Relaxed structures: MnF2

In MnF2, every Mn atom was replaced by Fe, Co or Ni. Each began in the structure of MnF2, and the atoms and the lattice relaxed within its symmetry.

NiF2 (P42/mnm), held on the lattice of MnF2, spin-polarized, relaxed in PBEsol (VASP):
{"group": "P4_2/mnm", "cell": {"a": 4.852, "c": 3.277}, "sites": [["F", "4f", 0.1909, 0.8091, 0.5], ["Ni", "2a", 0, 0, 0]]}
